Computed properties of HfZr2WN4 (Pmm2)

HfZr2WN4 was built from HfNb2WN4 (Pmm2; itself made from NbN by substitution) by replacing Nb by Zr.

r2SCAN: meta-GGA DFT (our DFT code), gave the structure
HSE06: hybrid DFT (our DFT code), at the r2SCAN geometry
PBEsol: plane-wave DFT (our DFT code), relaxed for itself
SevenNet-0: machine-learned potential, relaxed for itself

Computing times, on virtual CPUs of a shared AMD EPYC server
Method | k-points | One run
r2SCAN (our DFT code) | 13×7×8 | 2.4 min on 1 CPU
PBEsol (our DFT code) | 13×7×8 | 74 s on 1 CPU
MS-B86bl (VASP) | 13×7×8 | not given
r2SCAN+rVV10 (VASP) | 13×7×8 | not given
HSE06 (our DFT code) | 11×6×7 | 92 s on 6 CPUs
HSEsol (our DFT code) | 11×6×7 | 83 s on 6 CPUs
SevenNet-0 | n/a | under 1 s on 1 CPU
One run is the wall time to compute the 8-atom cell from scratch, at fixed geometry with those k-points, plus any analysis of its bands, orbitals and charges, which differs between methods.

HSE06 tends to make a metal's bands too wide and its moments too large, so a GGA is often nearer to measurement. The density of states is a broadened average over interpolated bands, and can be 20% or more from the value at the Fermi level itself.

The crystal is orthorhombic (Pmm2). Its primitive cell in extended XYZ format, in Å:
8
Lattice="3.0644 0 0 0 5.5716 0 0 0 5.3155" pbc="T T T"
N 1.532 1.443 0.04
N 1.532 4.129 0.04
N 0 1.427 2.622
N 0 4.145 2.622
Zr 1.532 0 1.775
Zr 1.532 2.786 3.542
Hf 0 0 4.421
W 0 2.786 0.887

Property | r2SCAN | HSE06 | PBEsol | SevenNet-0
Formation energy (eV/atom) | −1.419 | n/a | −1.443 | −1.268
Volume per atom (Å³) | 11.34 | n/a | 11.12 | 11.53
Bulk modulus (GPa) | n/a | n/a | 297 | 266
Density of states at E_F (states/eV per atom) | 0.36 | 0.27 | 0.36 | n/a
Shear modulus (GPa) | n/a | n/a | 164 | 90
Debye temperature from elasticity (K) | n/a | n/a | 568 | 428
Highest phonon at Γ (cm⁻¹) | n/a | n/a | 661 | 616

It has no band gap in r2SCAN. It has none in HSE06 or HSEsol either.

At 0 K, SevenNet-0 finds no imaginary vibration in a supercell of 32 atoms.